Relaxed structures: Fe11BrO16

A second Br atom was put on Fe sites at different distances from the first, in Br-doped Fe3O4. All runs used one cell of 28 atoms, in which the atoms and the lattice relaxed.

Fe11BrO16 (Pmm2), spin-polarized, relaxed in r2SCAN:
{"group": "Pmm2", "cell": {"a": 6.01, "b": 6.13, "c": 8.575}, "sites": [["Br", "1d", 0.5, 0.5, 0.9738], ["Fe", "1a", 0, 0, 0.3729], ["Fe", "1b", 0, 0.5, 0.1229], ["Fe", "1c", 0.5, 0, 0.6264], ["Fe", "2e", 0.236, 0, 0.9951], ["Fe", "2f", 0.2503, 0.5, 0.4986], ["Fe", "2g", 0, 0.2585, 0.7401], ["Fe", "2h", 0.5, 0.2468, 0.2531], ["O", "2e", 0.2329, 0, 0.7531], ["O", "2e", 0.2595, 0, 0.2434], ["O", "2f", 0.2133, 0.5, 0.7192], ["O", "2f", 0.2558, 0.5, 0.2656], ["O", "2g", 0, 0.2399, 0.9893], ["O", "2g", 0, 0.2571, 0.4998], ["O", "2h", 0.5, 0.189, 0.0128], ["O", "2h", 0.5, 0.2581, 0.4899]]}

Fe11BrO16 (Pmm2), spin-polarized, relaxed in r2SCAN+rVV10:
{"group": "Pmm2", "cell": {"a": 5.988, "b": 6.116, "c": 8.55}, "sites": [["Br", "1d", 0.5, 0.5, 0.9732], ["Fe", "1a", 0, 0, 0.3732], ["Fe", "1b", 0, 0.5, 0.1227], ["Fe", "1c", 0.5, 0, 0.6262], ["Fe", "2e", 0.2358, 0, 0.9953], ["Fe", "2f", 0.2505, 0.5, 0.4987], ["Fe", "2g", 0, 0.2586, 0.7404], ["Fe", "2h", 0.5, 0.2472, 0.2527], ["O", "2e", 0.2327, 0, 0.7531], ["O", "2e", 0.2595, 0, 0.2432], ["O", "2f", 0.2143, 0.5, 0.72], ["O", "2f", 0.2558, 0.5, 0.2656], ["O", "2g", 0, 0.2399, 0.9895], ["O", "2g", 0, 0.2573, 0.4998], ["O", "2h", 0.5, 0.189, 0.012], ["O", "2h", 0.5, 0.258, 0.4898]]}

Fe5BrO8 (Pm), close pair, spin-polarized, relaxed in r2SCAN:
{"group": "Pm", "cell": {"a": 5.972, "b": 6.003, "c": 8.977, "beta": 91.74}, "sites": [["Br", "1b", 0.2612, 0.5, 0.7499], ["Br", "1b", 0.4947, 0.5, 0.0456], ["Fe", "1a", 0.0082, 0, 0.6245], ["Fe", "1a", 0.2466, 0, 0.262], ["Fe", "1a", 0.4914, 0, 0.8893], ["Fe", "1a", 0.7342, 0, 0.2649], ["Fe", "1b", 0.7728, 0.5, 0.7311], ["Fe", "1b", 0.9994, 0.5, 0.3504], ["Fe", "2c", 0.5018, 0.2538, 0.4924], ["Fe", "2c", 0.9989, 0.2431, 0.0107], ["O", "1a", 0.231, 0, 0.0191], ["O", "1a", 0.2592, 0, 0.495], ["O", "1a", 0.7348, 0, 0.5132], ["O", "1a", 0.765, 0, 0.0012], ["O", "1b", 0.1858, 0.5, 0.0912], ["O", "1b", 0.2795, 0.5, 0.4471], ["O", "1b", 0.7554, 0.5, 0.5064], ["O", "1b", 0.8126, 0.5, 0.9517], ["O", "2c", 0.0141, 0.245, 0.762], ["O", "2c", 0.4975, 0.2698, 0.7296], ["O", "2c", 0.5085, 0.2014, 0.2789], ["O", "2c", 0.9681, 0.2144, 0.2472]]}

Fe5BrO8 (Pm), close pair, spin-polarized, relaxed in PBEsol (doubtful):
{"group": "Pm", "cell": {"a": 5.87, "b": 5.64, "c": 8.935, "beta": 95.38}, "sites": [["Br", "1b", 0.2326, 0.5, 0.744], ["Br", "1b", 0.5182, 0.5, 0.0402], ["Fe", "1a", 0.0273, 0, 0.6116], ["Fe", "1a", 0.2392, 0, 0.2583], ["Fe", "1a", 0.4916, 0, 0.8809], ["Fe", "1a", 0.7307, 0, 0.2829], ["Fe", "1b", 0.7379, 0.5, 0.7226], ["Fe", "1b", 0.9944, 0.5, 0.368], ["Fe", "2c", 0.013, 0.2352, 0.0236], ["Fe", "2c", 0.5035, 0.2486, 0.4949], ["O", "1a", 0.2514, 0, 0.0372], ["O", "1a", 0.2714, 0, 0.478], ["O", "1a", 0.726, 0, 0.5189], ["O", "1a", 0.788, 0, 0.9844], ["O", "1b", 0.194, 0.5, 0.0757], ["O", "1b", 0.2958, 0.5, 0.4589], ["O", "1b", 0.7351, 0.5, 0.4963], ["O", "1b", 0.8226, 0.5, 0.959], ["O", "2c", 0.007, 0.2514, 0.7552], ["O", "2c", 0.4893, 0.2098, 0.2886], ["O", "2c", 0.4908, 0.2505, 0.7167], ["O", "2c", 0.9733, 0.2161, 0.2546]]}

Fe5BrO8 (Pm), close pair, spin-polarized, relaxed in r2SCAN+rVV10:
{"group": "Pm", "cell": {"a": 5.96, "b": 5.981, "c": 8.935, "beta": 91.77}, "sites": [["Br", "1b", 0.2587, 0.5, 0.7507], ["Br", "1b", 0.496, 0.5, 0.0458], ["Fe", "1a", 0.0081, 0, 0.6241], ["Fe", "1a", 0.2462, 0, 0.2614], ["Fe", "1a", 0.4924, 0, 0.8875], ["Fe", "1a", 0.7333, 0, 0.2635], ["Fe", "1b", 0.7708, 0.5, 0.7315], ["Fe", "1b", 0.9993, 0.5, 0.3504], ["Fe", "2c", 0.5017, 0.2537, 0.4924], ["Fe", "2c", 0.9999, 0.243, 0.0112], ["O", "1a", 0.2326, 0, 0.0181], ["O", "1a", 0.2598, 0, 0.4952], ["O", "1a", 0.7347, 0, 0.5126], ["O", "1a", 0.7643, 0, 0.0018], ["O", "1b", 0.187, 0.5, 0.093], ["O", "1b", 0.2796, 0.5, 0.4478], ["O", "1b", 0.7557, 0.5, 0.5066], ["O", "1b", 0.8128, 0.5, 0.9521], ["O", "2c", 0.0138, 0.2447, 0.7625], ["O", "2c", 0.498, 0.268, 0.7301], ["O", "2c", 0.508, 0.2025, 0.2778], ["O", "2c", 0.9677, 0.2145, 0.2472]]}

Fe5BrO8 (Pmm2), far pair, spin-polarized, relaxed in PBEsol:
{"group": "Pmm2", "cell": {"a": 5.668, "b": 6.046, "c": 8.666}, "sites": [["Br", "1c", 0.5, 0, 0.5329], ["Br", "1d", 0.5, 0.5, 0.9682], ["Fe", "1a", 0, 0, 0.3729], ["Fe", "1b", 0, 0.5, 0.1282], ["Fe", "2e", 0.2314, 0, 0.0014], ["Fe", "2f", 0.2314, 0.5, 0.4997], ["Fe", "2g", 0, 0.25, 0.7505], ["Fe", "2h", 0.5, 0.25, 0.2506], ["O", "2e", 0.2075, 0, 0.7882], ["O", "2e", 0.2523, 0, 0.2233], ["O", "2f", 0.2075, 0.5, 0.7129], ["O", "2f", 0.2523, 0.5, 0.2779], ["O", "2g", 0, 0.2294, 0.0063], ["O", "2g", 0, 0.2706, 0.4948], ["O", "2h", 0.5, 0.1831, 0.0072], ["O", "2h", 0.5, 0.3168, 0.4939]]}
